Relaxed structures: InPS4

In InPS4, one In atom in 5 was replaced by Si, Zn or Cd. All runs used one cell of 30 atoms, in which the atoms and the lattice relaxed.

Si substituting for In in InPS4 (I-4), 1 in 5, relaxed in PBEsol (VASP):
{"group": "I-4", "cell": {"a": 12.59, "c": 8.811}, "sites": [["In", "8g", 0.1005, 0.6977, 0.4838], ["P", "2d", 0, 0.5, 0.75], ["P", "8g", 0.1094, 0.189, 0.2431], ["S", "8g", 0.0289, 0.8506, 0.1121], ["S", "8g", 0.0293, 0.3654, 0.8748], ["S", "8g", 0.0599, 0.8671, 0.6217], ["S", "8g", 0.071, 0.3313, 0.3429], ["S", "8g", 0.2193, 0.757, 0.88], ["Si", "2a", 0, 0, 0]]}

Zn substituting for In in InPS4 (I-4), 1 in 5, relaxed in PBEsol (VASP):
{"group": "I-4", "cell": {"a": 12.444, "c": 9.038}, "sites": [["In", "8g", 0.1006, 0.7011, 0.4966], ["P", "2d", 0, 0.5, 0.75], ["P", "8g", 0.0992, 0.1955, 0.2451], ["S", "8g", 0.0287, 0.3635, 0.871], ["S", "8g", 0.0323, 0.837, 0.121], ["S", "8g", 0.0607, 0.8705, 0.631], ["S", "8g", 0.0713, 0.3335, 0.3647], ["S", "8g", 0.2271, 0.7609, 0.8685], ["Zn", "2a", 0, 0, 0]]}

Cd substituting for In in InPS4 (I-4), 1 in 5, spin-polarized, relaxed in PBEsol (VASP):
{"group": "I-4", "cell": {"a": 12.581, "c": 8.978}, "sites": [["Cd", "2a", 0, 0, 0], ["In", "8g", 0.0995, 0.7014, 0.5002], ["P", "2d", 0, 0.5, 0.75], ["P", "8g", 0.0987, 0.202, 0.2487], ["S", "8g", 0.029, 0.3646, 0.8705], ["S", "8g", 0.0337, 0.8232, 0.1265], ["S", "8g", 0.0658, 0.8726, 0.6314], ["S", "8g", 0.0731, 0.3364, 0.3746], ["S", "8g", 0.2307, 0.7632, 0.8673]]}
